Monoclinic Ge2SnClF7 from first principles

Ge2SnClF7 was modelled from Ge2SnF8 (C2/m) by replacing 12.5% of the F by Cl in an ordered pattern.

r2SCAN+rVV10: meta-GGA DFT (VASP), gave the structure
HSE06: hybrid DFT (VASP), at the r2SCAN+rVV10 geometry
rev-vdW-DF2: plane-wave DFT (Quantum ESPRESSO), relaxed for itself
HSEsol: hybrid DFT (VASP), at the r2SCAN+rVV10 geometry

Computing times, on virtual CPUs of a shared Intel Xeon server
Method | k-points | One run
r2SCAN+rVV10 (VASP) | 5×5×6 | not given
rev-vdW-DF2 (Quantum ESPRESSO) | 5×5×6 | 4.6 min on 8 CPUs
HSEsol (VASP) | 3×3×3 | not given
HSE06 (VASP) | 3×3×3 | not given
HSE06+BSE (VASP) | 4×4×5 | not given
One run is the wall time to compute the 11-atom cell from scratch, at fixed geometry with those k-points, plus any analysis of its bands, orbitals and charges, which differs between methods. Semilocal runs correct the energies, forces and stresses of HSE06 (VASP) for a coarse k-mesh, and a single run's time leaves them out. The time of a method with +BSE in its name includes its semilocal bands and screening, but not the run whose gap it borrows.

HSEsol is HSE06's screened hybrid on PBEsol in place of PBE. The HSE06 k-mesh is coarse, which can put its gap about 0.05 eV off.

The crystal is monoclinic (Cm). Its primitive cell in fractional coordinates:
a, b, c = 6.024, 6.024, 5.563 Å; α, β, γ = 101.75°, 101.75°, 72.15°
Cl 0.1181 0.1181 0.6956
F 0.8652 0.8652 0.2392
F 0.4114 0.4114 0.094
F 0.6184 0.6184 0.9212
F 0.9172 0.3121 0.2046
F 0.0671 0.666 0.8094
F 0.666 0.0671 0.8094
F 0.3121 0.9172 0.2046
Ge 0.3912 0.3912 0.7497
Ge 0.6439 0.6439 0.2666
Sn 0.9896 0.9896 0.0057

Sn has 1 Cl at 2.37 and 5 F at 1.99 to 2.00 Å.

Property | Method and value
Band gap (eV) | r2SCAN+rVV10 gives 3.71, HSE06 gives 4.48, rev-vdW-DF2 gives 3.11, HSEsol gives 4.39
Formation energy (eV/atom) | r2SCAN+rVV10 gives −2.238, rev-vdW-DF2 gives −2.116
Volume per atom (Å³) | r2SCAN+rVV10 gives 16.91, rev-vdW-DF2 gives 18.03
Harmonic-mean electron mass (m_e) | r2SCAN+rVV10 gives 1.019

In r2SCAN+rVV10 the gap is direct; the valence edge is mainly Ge s and F p; the conduction edge is mainly Sn s and F p. Excitons were added by the Bethe-Salpeter equation (HSE06+BSE, in VASP), on r2SCAN bands moved rigidly to the gap of HSE06. In tests, such excitons' binding energies lay 10 to 90% above those of published calculations. The ions are held still. In a polar crystal their screening weakens the real binding, at times severalfold if it is well under 1 eV. The equation's k-mesh and limited bands can put its refractive index 5% off, or 10% near the absorption edge. HSE06's gap is often 1 to 3 eV too narrow in a wide-gap crystal, and about 1 eV in a thin film, which puts the excitons too low by as much, and an index up to 15% too high. In HSE06+BSE, the lowest direct exciton's binding energy is 1.18 eV, the lowest bright exciton's energy is 3.38 eV and the mean refractive index at 589 nm is 1.90. The binding energy counts from the smallest direct gap, and that exciton is dark or weak.

Its r2SCAN+rVV10 energy of mixing from Ge2SnF8 and Ge2SnCl8 in the C2/m structure is +21 meV/atom.